Relaxed structures: Nb3Ir

The amount of Lu in Nb3Ir was varied, by putting it in place of one Nb atom in cells of 64, 32 and 16 atoms. In each cell the atoms and the lattice relaxed.

Nb3Ir (Pm-3n), relaxed in AM05 (VASP):
{"group": "Pm-3n", "cell": {"a": 5.122}, "sites": [["Ir", "2a", 0, 0, 0], ["Nb", "6c", 0, 0.5, 0.25]]}

Nb3Ir (Pm-3n), relaxed in SCAN (VASP):
{"group": "Pm-3n", "cell": {"a": 5.12}, "sites": [["Ir", "2a", 0, 0, 0], ["Nb", "6c", 0, 0.5, 0.25]]}

Nb3Ir (Pm-3n), relaxed in optB88-vdW (SIESTA):
{"group": "Pm-3n", "cell": {"a": 5.167}, "sites": [["Ir", "2a", 0, 0, 0], ["Nb", "6c", 0, 0.5, 0.25]]}

Lu substituting for Nb in Nb3Ir (Pm-3n), 2.08% Lu, relaxed in r2SCAN (our DFT code):
{"group": "P-4m2", "cell": {"a": 10.307, "c": 10.322}, "sites": [["Ir", "4j", 0, 0.251, 0.6247], ["Ir", "4j", 0, 0.2547, 0.1268], ["Ir", "4k", 0.2499, 0.5, 0.875], ["Ir", "4k", 0.2505, 0.5, 0.375], ["Lu", "1a", 0, 0, 0], ["Nb", "1b", 0.5, 0.5, 0], ["Nb", "1c", 0.5, 0.5, 0.5], ["Nb", "1d", 0, 0, 0.5], ["Nb", "2e", 0, 0, 0.2584], ["Nb", "2f", 0.5, 0.5, 0.2502], ["Nb", "2g", 0, 0.5, 0.2498], ["Nb", "2g", 0, 0.5, 0.4998], ["Nb", "2g", 0, 0.5, 0.7498], ["Nb", "2g", 0, 0.5, 0], ["Nb", "8l", 0.1252, 0.2504, 0.3755], ["Nb", "8l", 0.1255, 0.251, 0.8749], ["Nb", "8l", 0.2497, 0.3752, 0.6249], ["Nb", "8l", 0.2507, 0.375, 0.1251]]}

Lu substituting for Nb in Nb3Ir (Pm-3n), 2.08% Lu, relaxed in PBEsol (our DFT code):
{"group": "P-4m2", "cell": {"a": 10.232, "c": 10.243}, "sites": [["Ir", "4j", 0, 0.2508, 0.625], ["Ir", "4j", 0, 0.2545, 0.1266], ["Ir", "4k", 0.2499, 0.5, 0.875], ["Ir", "4k", 0.2504, 0.5, 0.375], ["Lu", "1a", 0, 0, 0], ["Nb", "1b", 0.5, 0.5, 0], ["Nb", "1c", 0.5, 0.5, 0.5], ["Nb", "1d", 0, 0, 0.5], ["Nb", "2e", 0, 0, 0.2577], ["Nb", "2f", 0.5, 0.5, 0.2502], ["Nb", "2g", 0, 0.5, 0.25], ["Nb", "2g", 0, 0.5, 0.4999], ["Nb", "2g", 0, 0.5, 0.7498], ["Nb", "2g", 0, 0.5, 0.9999], ["Nb", "8l", 0.1252, 0.2502, 0.3755], ["Nb", "8l", 0.1255, 0.2511, 0.8749], ["Nb", "8l", 0.2498, 0.3752, 0.6249], ["Nb", "8l", 0.2507, 0.3751, 0.1252]]}

Lu substituting for Nb in Nb3Ir (Pm-3n), 2.08% Lu, relaxed in HISS (our DFT code):
{"group": "P-4m2", "cell": {"a": 10.248, "c": 10.267}, "sites": [["Ir", "4j", 0, 0.2511, 0.6246], ["Ir", "4j", 0, 0.2557, 0.1275], ["Ir", "4k", 0.2499, 0.5, 0.8749], ["Ir", "4k", 0.2506, 0.5, 0.3754], ["Lu", "1a", 0, 0, 0], ["Nb", "1b", 0.5, 0.5, 0], ["Nb", "1c", 0.5, 0.5, 0.5], ["Nb", "1d", 0, 0, 0.5], ["Nb", "2e", 0, 0, 0.2586], ["Nb", "2f", 0.5, 0.5, 0.2502], ["Nb", "2g", 0, 0.5, 0.0001], ["Nb", "2g", 0, 0.5, 0.2501], ["Nb", "2g", 0, 0.5, 0.4998], ["Nb", "2g", 0, 0.5, 0.7498], ["Nb", "8l", 0.1251, 0.2505, 0.3755], ["Nb", "8l", 0.1253, 0.2511, 0.8749], ["Nb", "8l", 0.2497, 0.3752, 0.6249], ["Nb", "8l", 0.2505, 0.375, 0.1251]]}

Lu substituting for Nb in Nb3Ir (Pm-3n), 2.08% Lu, relaxed in HSE06 (our DFT code):
{"group": "P-4m2", "cell": {"a": 10.264, "c": 10.281}, "sites": [["Ir", "4j", 0, 0.251, 0.6246], ["Ir", "4j", 0, 0.2557, 0.1272], ["Ir", "4k", 0.2499, 0.5, 0.8749], ["Ir", "4k", 0.2507, 0.5, 0.3752], ["Lu", "1a", 0, 0, 0], ["Nb", "1b", 0.5, 0.5, 0], ["Nb", "1c", 0.5, 0.5, 0.5], ["Nb", "1d", 0, 0, 0.5], ["Nb", "2e", 0, 0, 0.2589], ["Nb", "2f", 0.5, 0.5, 0.2502], ["Nb", "2g", 0, 0.5, 0.0001], ["Nb", "2g", 0, 0.5, 0.2499], ["Nb", "2g", 0, 0.5, 0.4997], ["Nb", "2g", 0, 0.5, 0.7498], ["Nb", "8l", 0.1251, 0.2504, 0.3755], ["Nb", "8l", 0.1254, 0.2512, 0.8749], ["Nb", "8l", 0.2496, 0.3752, 0.6249], ["Nb", "8l", 0.2507, 0.375, 0.1251]]}

Lu substituting for Nb in Nb3Ir (Pm-3n), 4.17% Lu, relaxed in r2SCAN (our DFT code):
{"group": "I-4m2", "cell": {"a": 10.319, "c": 10.346}, "sites": [["Ir", "8i", 0, 0.2461, 0.877], ["Ir", "8i", 0, 0.2489, 0.3748], ["Lu", "2d", 0, 0.5, 0.75], ["Nb", "2a", 0, 0, 0], ["Nb", "2b", 0, 0, 0.5], ["Nb", "2c", 0, 0.5, 0.25], ["Nb", "4e", 0, 0, 0.2497], ["Nb", "4f", 0, 0.5, 0.0083], ["Nb", "16j", 0.1253, 0.2488, 0.6248], ["Nb", "16j", 0.1253, 0.2501, 0.1255]]}

Lu substituting for Nb in Nb3Ir (Pm-3n), 4.17% Lu, relaxed in PBEsol (our DFT code):
{"group": "I-4m2", "cell": {"a": 10.247, "c": 10.263}, "sites": [["Ir", "8i", 0, 0.2459, 0.8769], ["Ir", "8i", 0, 0.249, 0.3749], ["Lu", "2d", 0, 0.5, 0.75], ["Nb", "2a", 0, 0, 0], ["Nb", "2b", 0, 0, 0.5], ["Nb", "2c", 0, 0.5, 0.25], ["Nb", "4e", 0, 0, 0.2499], ["Nb", "4f", 0, 0.5, 0.0075], ["Nb", "16j", 0.1253, 0.2504, 0.1254], ["Nb", "16j", 0.1253, 0.2486, 0.625]]}

Lu substituting for Nb in Nb3Ir (Pm-3n), 4.17% Lu, relaxed in HISS (our DFT code):
{"group": "I-4m2", "cell": {"a": 10.257, "c": 10.296}, "sites": [["Ir", "8i", 0, 0.2459, 0.8775], ["Ir", "8i", 0, 0.2489, 0.3745], ["Lu", "2d", 0, 0.5, 0.75], ["Nb", "2a", 0, 0, 0], ["Nb", "2b", 0, 0, 0.5], ["Nb", "2c", 0, 0.5, 0.25], ["Nb", "4e", 0, 0, 0.2494], ["Nb", "4f", 0, 0.5, 0.0096], ["Nb", "16j", 0.1253, 0.2489, 0.6247], ["Nb", "16j", 0.1254, 0.2497, 0.1256]]}

Lu substituting for Nb in Nb3Ir (Pm-3n), 4.17% Lu, relaxed in HSE06 (our DFT code):
{"group": "I-4m2", "cell": {"a": 10.276, "c": 10.311}, "sites": [["Ir", "8i", 0, 0.2456, 0.8774], ["Ir", "8i", 0, 0.2488, 0.3747], ["Lu", "2d", 0, 0.5, 0.75], ["Nb", "2a", 0, 0, 0], ["Nb", "2b", 0, 0, 0.5], ["Nb", "2c", 0, 0.5, 0.25], ["Nb", "4e", 0, 0, 0.2495], ["Nb", "4f", 0, 0.5, 0.0094], ["Nb", "16j", 0.1253, 0.2487, 0.6248], ["Nb", "16j", 0.1254, 0.2499, 0.1256]]}

Lu substituting for Nb in Nb3Ir (Pm-3n), 8.33% Lu, relaxed in r2SCAN (our DFT code):
{"group": "I-42m", "cell": {"a": 7.307, "c": 10.399}, "sites": [["Ir", "8i", 0.2459, 0.2459, 0.3736], ["Lu", "2a", 0, 0, 0], ["Nb", "2b", 0, 0, 0.5], ["Nb", "4e", 0, 0, 0.2589], ["Nb", "16j", 0.124, 0.3752, 0.1248]]}

Lu substituting for Nb in Nb3Ir (Pm-3n), 8.33% Lu, relaxed in PBEsol (our DFT code):
{"group": "I-42m", "cell": {"a": 7.257, "c": 10.312}, "sites": [["Ir", "8i", 0.2457, 0.2457, 0.3735], ["Lu", "2a", 0, 0, 0], ["Nb", "2b", 0, 0, 0.5], ["Nb", "4e", 0, 0, 0.258], ["Nb", "16j", 0.1243, 0.3755, 0.1248]]}

Lu substituting for Nb in Nb3Ir (Pm-3n), 8.33% Lu, relaxed in AM05 (VASP):
{"group": "I-42m", "cell": {"a": 7.273, "c": 10.331}, "sites": [["Ir", "8i", 0.2458, 0.2458, 0.3734], ["Lu", "2a", 0, 0, 0], ["Nb", "2b", 0, 0, 0.5], ["Nb", "4e", 0, 0, 0.2573], ["Nb", "16j", 0.1245, 0.3755, 0.6247]]}

Lu substituting for Nb in Nb3Ir (Pm-3n), 8.33% Lu, relaxed in SCAN (VASP):
{"group": "I-42m", "cell": {"a": 7.265, "c": 10.331}, "sites": [["Ir", "8i", 0.2454, 0.2454, 0.3732], ["Lu", "2a", 0, 0, 0], ["Nb", "2b", 0, 0, 0.5], ["Nb", "4e", 0, 0, 0.258], ["Nb", "16j", 0.1244, 0.3756, 0.1247]]}

Lu substituting for Nb in Nb3Ir (Pm-3n), 8.33% Lu, relaxed in HISS (our DFT code):
{"group": "I-42m", "cell": {"a": 7.265, "c": 10.362}, "sites": [["Ir", "8i", 0.2455, 0.2455, 0.3732], ["Lu", "2a", 0, 0, 0], ["Nb", "2b", 0, 0, 0.5], ["Nb", "4e", 0, 0, 0.2603], ["Nb", "16j", 0.1237, 0.3751, 0.1247]]}

Lu substituting for Nb in Nb3Ir (Pm-3n), 8.33% Lu, relaxed in HSE06 (our DFT code):
{"group": "I-42m", "cell": {"a": 7.278, "c": 10.372}, "sites": [["Ir", "8i", 0.2452, 0.2452, 0.3733], ["Lu", "2a", 0, 0, 0], ["Nb", "2b", 0, 0, 0.5], ["Nb", "4e", 0, 0, 0.26], ["Nb", "16j", 0.1239, 0.3752, 0.1248]]}

Lu substituting for Nb in Nb3Ir (Pm-3n), 8.33% Lu, relaxed in optB88-vdW (SIESTA):
{"group": "I-42m", "cell": {"a": 7.334, "c": 10.433}, "sites": [["Ir", "8i", 0.2459, 0.2459, 0.3736], ["Lu", "2a", 0, 0, 0], ["Nb", "2b", 0, 0, 0.5], ["Nb", "4e", 0, 0, 0.2583], ["Nb", "16j", 0.1245, 0.3754, 0.6249]]}
